Magnetic moments of RbGdPdO3 (C2/m)

The starting structure is that of KNdPdO3 (C2/m), with Nd replaced by Gd, and K replaced by Rb.

VASP relaxed the atoms and the lattice in PBE+U, with PBE PAW potentials (O, Rb_sv, Pd, Gd), a 520 eV cutoff, Gaussian smearing of 0.05 eV, U = 6 eV on Gd f and 6×6×3 k-points along the computed cell's own vectors. The spins are collinear and spin–orbit coupling is left out, so no moment has an orbital part. An atom's moment is the part within a sphere round it, so the atoms' moments needn't add up to the cell's. In a test, a search of spin orders like the one below ended with antiparallel spins for three in four known antiferromagnets, and with parallel ones for seven in eight ferromagnets.

Computing times, on virtual CPUs of a shared server
Method | k-points | Work | Runs | Total CPU time
PBE+U (VASP) | 6×6×3 | 1 cell of 12 atoms, relaxed | 5 | 7.3 h
A total includes any relaxation, mostly from another method's geometry, and further runs for band edges, spin states, other properties or references, whose cells and meshes can differ.

The PBE+U formation energy is against the pure elements, each relaxed by the same method. It includes the fitted corrections of Wang et al. (2021) that the Materials Project uses: −0.687 eV for each O. In a test on known compounds, such values lay typically 0.05 eV per atom from measured enthalpies, and over 0.18 in one case of ten. It doesn't show whether the crystal is stable against other compounds.

The crystal is monoclinic (C2/m). Its 12-atom cell in POSCAR format:
RbGdPdO3
1.0
6.611 -1.9702 0.0014
6.611 1.9702 0.0014
-1.9291 0 7.6189
O Rb Pd Gd
6 2 2 2
Direct
0.8495 0.8495 0.7416
0.4926 0.4926 0.1741
0.1714 0.1714 0.8767
0.1505 0.1505 0.2584
0.8286 0.8286 0.1233
0.5074 0.5074 0.8259
0.6419 0.6419 0.5627
0.3581 0.3581 0.4373
0.9914 0.9914 0.2113
0.0086 0.0086 0.7887
0.3501 0.3501 0.927
0.6499 0.6499 0.073

Spin moments in μB, in the same order of atoms:
PBE+U: −0.02 −0.01 −0.02 −0.02 −0.02 −0.01 0.00 0.00 0.00 0.00 6.84 6.84

Property | Method and value
Net spin moment of the 12-atom cell | PBE+U gives 14.00 μB
Formation energy | PBE+U gives −2.286 eV/atom
Volume | PBE+U gives 16.54 Å³ per atom

In PBE+U the state given has parallel spins, and a gap at the computed k-points. Its spins started with sizes of 7 μB on Gd. The crystal was first relaxed from a start with parallel spins, and two other patterns of signs were then tried at that geometry. The first state is the one given. The nearest other had antiparallel spins that cancel, and lay within 1 meV per atom of Gd of it, above or below. So small a difference leaves the true order open. The relaxation kept the symmetry of the atoms and their starting spins. Any distortions of under 0.02 Å were then averaged out.